Relaxed structures: LaZnSi

One point defect at a time was put into LaZnSi: Zn vacancy; La vacancy (next to 8 Si and 4 Zn); La interstitial. The perfect cell has 30 atoms. Its lattice was held, and the atoms relaxed.

LaZnSi (I-4m2), relaxed in PBEsol:
{"group": "I-4m2", "cell": {"a": 4.231, "c": 14.45}, "sites": [["La", "2b", 0, 0, 0.5], ["La", "2c", 0, 0.5, 0.25], ["Si", "4e", 0, 0, 0.0821], ["Zn", "4f", 0, 0.5, 0.6654]]}

A neutral Zn vacancy in LaZnSi (I-4m2), 30-atom cell, relaxed in r2SCAN:
29
Lattice="8.5841 -4.292 0 4.292 8.5841 0 -2.146 6.438 7.2889" pbc="T T T"
Zn 10.725 2.085 1.233
Zn 2.153 2.192 1.23
Zn 6.443 2.207 1.233
Zn 6.431 6.392 1.23
Zn 6.438 -2.146 1.25
Si 4.294 2.109 2.438
Si 4.29 6.475 2.438
Si 8.584 2.146 2.45
Si 0.026 2.168 2.463
Si 8.558 6.416 2.463
La 6.439 -0.009 3.629
La 2.145 8.593 3.629
La 6.438 8.584 3.622
La 2.221 4.293 3.718
La 6.363 4.291 3.718
Si 4.288 2.059 4.824
Si 0 6.438 4.838
Si 8.572 6.396 4.846
Si 4.296 6.525 4.824
Si 4.304 10.772 4.846
Zn 8.572 8.533 6.047
Zn 4.304 8.635 6.047
Zn 0.048 8.563 6.062
Zn 4.244 12.897 6.062
La 6.391 2.162 7.261
La 2.193 6.422 7.261
La 6.393 6.427 7.276
La 2.146 10.73 7.283
La 6.483 10.741 7.276

A neutral Zn vacancy in LaZnSi (I-4m2), 30-atom cell, relaxed in PBEsol:
29
Lattice="8.4611 -4.2305 0 4.2305 8.4611 0 -2.1153 6.3458 7.2249" pbc="T T T"
Zn 6.346 -2.115 1.221
Zn 10.574 2.057 1.222
Zn 2.128 2.152 1.221
Zn 6.348 2.173 1.222
Zn 6.334 6.309 1.221
Si 0.024 2.137 2.43
Si 4.235 2.081 2.421
Si 8.461 2.115 2.42
Si 8.437 6.324 2.43
Si 4.227 6.38 2.421
La 6.346 -0.008 3.596
La 2.115 8.469 3.596
La 6.346 8.461 3.593
La 2.177 4.232 3.686
La 6.284 4.229 3.686
Si 4.229 2.066 4.802
Si 0 6.346 4.798
Si 8.455 6.317 4.804
Si 4.232 6.395 4.802
Si 4.236 10.605 4.804
Zn 0.048 8.446 6.008
Zn 8.453 8.426 5.995
Zn 4.239 8.496 5.995
Zn 4.183 12.707 6.008
La 6.311 2.137 7.2
La 2.15 6.324 7.2
La 6.306 6.334 7.206
La 2.115 10.576 7.218
La 6.386 10.588 7.206

A neutral La vacancy (next to 8 Si and 4 Zn) in LaZnSi (I-4m2), 30-atom cell, relaxed in r2SCAN:
{"group": "I-4", "cell": {"a": 9.597, "c": 14.578}, "sites": [["La", "2b", 0, 0, 0.5], ["La", "8g", 0.1018, 0.2985, 0.998], ["La", "8g", 0.1043, 0.8008, 0.7511], ["Si", "4f", 0, 0.5, 0.6683], ["Si", "8g", 0.1019, 0.8068, 0.332], ["Si", "8g", 0.105, 0.8062, 0.1684], ["Zn", "4e", 0, 0, 0.0846], ["Zn", "8g", 0.0921, 0.2983, 0.5838], ["Zn", "8g", 0.1, 0.2998, 0.412]]}

A neutral La vacancy (next to 8 Si and 4 Zn) in LaZnSi (I-4m2), 30-atom cell, relaxed in PBEsol:
{"group": "I-4", "cell": {"a": 9.46, "c": 14.45}, "sites": [["La", "2b", 0, 0, 0.5], ["La", "8g", 0.1023, 0.298, 0.9979], ["La", "8g", 0.1037, 0.8005, 0.751], ["Si", "4f", 0, 0.5, 0.668], ["Si", "8g", 0.1013, 0.8077, 0.3327], ["Si", "8g", 0.1054, 0.8061, 0.1681], ["Zn", "4e", 0, 0, 0.0846], ["Zn", "8g", 0.0936, 0.2992, 0.5833], ["Zn", "8g", 0.0984, 0.3031, 0.4116]]}

A neutral La interstitial in LaZnSi (I-4m2), 30-atom cell, relaxed in r2SCAN:
31
Lattice="8.5841 -4.292 0 4.292 8.5841 0 -2.146 6.438 7.2889" pbc="T T T"
La 8.542 4.224 0.019
La 4.334 4.36 0.019
La 4.292 0 0.13
La 8.532 0.405 0.184
La 4.344 8.179 0.184
Zn 6.439 -2.122 1.196
Zn 2.146 2.122 1.196
Zn 6.354 2.129 1.243
Zn 6.522 6.455 1.243
Zn 10.73 2.146 1.277
Si 0 2.146 2.364
Si 4.245 2.14 2.506
Si 8.583 2.182 2.549
Si 4.293 6.402 2.549
Si 8.631 6.444 2.506
La 6.438 4.292 3.292
La 2.107 4.27 3.557
La 2.185 8.606 3.557
La 6.447 -0.004 3.673
La 6.429 8.588 3.673
Si 4.292 10.73 4.792
Si 4.321 2.178 4.901
Si 4.32 6.381 4.921
Si 8.555 6.406 4.901
Si -0.028 6.495 4.921
Zn 4.084 8.593 6.04
Zn 4.5 12.867 6.04
Zn 3.55 4.28 6.066
Zn 0.742 8.596 6.066
Zn 8.584 8.584 6.066
La 6.438 4.292 6.154

A neutral La interstitial in LaZnSi (I-4m2), 30-atom cell, relaxed in PBEsol:
31
Lattice="8.4611 -4.2305 0 4.2305 8.4611 0 -2.1153 6.3458 7.2249" pbc="T T T"
La 8.412 4.145 0.029
La 4.279 4.316 0.029
La 4.231 0 0.145
La 8.41 0.378 0.187
La 4.282 8.083 0.187
Zn 6.351 -2.097 1.172
Zn 2.11 2.097 1.172
Zn 6.265 2.092 1.233
Zn 6.426 6.369 1.233
Zn 10.576 2.115 1.258
Si 0 2.115 2.344
Si 4.179 2.104 2.476
Si 8.458 2.153 2.521
Si 4.233 6.309 2.521
Si 8.513 6.357 2.476
La 6.346 4.231 3.261
La 2.075 4.212 3.515
La 2.156 8.48 3.515
La 6.358 -0.002 3.643
La 6.333 8.463 3.643
Si 4.231 10.576 4.764
Si 4.258 2.151 4.864
Si 4.255 6.287 4.89
Si 8.434 6.311 4.864
Si -0.025 6.405 4.89
Zn 3.468 4.213 6.012
Zn 0.763 8.479 6.012
Zn 3.999 8.469 5.99
Zn 8.461 8.461 6.01
Zn 4.462 12.684 5.99
La 6.346 4.231 6.08
